Relaxed structures: Fe6BGe2

One point defect at a time was put into Fe6BGe2: Fe vacancy (13-fold site); Ge vacancy; Fe-on-Ge antisite. The perfect cell has 27 atoms. Its lattice was held, and the atoms relaxed.

A neutral Fe vacancy (13-fold site) in Fe6BGe2 (P-62m), 27-atom cell, spin-polarized, relaxed in PBEsol:
26
Lattice="6.2254 0 2.942 -3.1127 5.3914 2.942 -3.1127 -5.3914 2.942" pbc="T T T"
Fe -1.19 -2.038 1.473
B 0.032 -0.056 1.48
Fe 2.361 0.012 1.473
Ge -0.004 -3.581 2.945
Ge 3.103 -1.787 2.945
Fe -1.475 -0.015 2.916
Fe 0.75 1.27 2.916
Fe -2.384 4.129 2.939
Fe -2.379 -4.116 2.966
Ge -3.17 -1.849 3.018
Fe 0.745 -1.29 2.958
Fe 4.754 0.002 2.966
Ge 3.186 1.821 3.018
Fe 1.948 -3.375 4.43
Fe -1.193 -2.031 4.425
Fe -3.875 0.035 4.398
B -0.008 0.014 4.406
Fe 2.356 0.017 4.425
Fe -1.16 2.01 4.392
Fe 1.907 3.373 4.398
Ge -3.173 -1.852 5.802
Ge 3.191 1.822 5.802
Fe 0.717 -1.242 5.872
Fe -1.498 -0.002 5.888
Fe 0.751 1.296 5.888
B -0.007 0.012 7.357

A neutral Ge vacancy in Fe6BGe2 (P-62m), 27-atom cell, spin-polarized, relaxed in PBEsol:
{"group": "R3", "cell": {"a": 10.783, "c": 8.826}, "sites": [["B", "9b", 0.0006, 0.3335, 0.1668], ["Fe", "9b", 0.0786, 0.4912, 0.3331], ["Fe", "9b", 0.0789, 0.4916, 0.6671], ["Fe", "9b", 0.0791, 0.2504, 0.3334], ["Fe", "9b", 0.2035, 0.1212, 0.1746], ["Fe", "9b", 0.2038, 0.1222, 0.4928], ["Fe", "9b", 0.204, 0.1222, 0.8326], ["Ge", "3a", 0, 0, 0.0093], ["Ge", "3a", 0, 0, 0.6567], ["Ge", "9b", 0.0001, 0.6648, 0.3331]]}

A neutral Fe-on-Ge antisite in Fe6BGe2 (P-62m), 27-atom cell, spin-polarized, relaxed in PBEsol:
{"group": "R3", "cell": {"a": 10.783, "c": 8.826}, "sites": [["B", "9b", 0.0017, 0.3303, 0.834], ["Fe", "3a", 0, 0, 0.3058], ["Fe", "9b", 0.0779, 0.2521, 0.6623], ["Fe", "9b", 0.078, 0.4908, 0.0006], ["Fe", "9b", 0.0782, 0.2532, 0.0048], ["Fe", "9b", 0.1993, 0.1213, 0.8368], ["Fe", "9b", 0.2019, 0.754, 0.8373], ["Fe", "9b", 0.2049, 0.1217, 0.4946], ["Ge", "3a", 0, 0, 0.0236], ["Ge", "3a", 0, 0, 0.6581], ["Ge", "9b", 0.0033, 0.667, 0.3338]]}
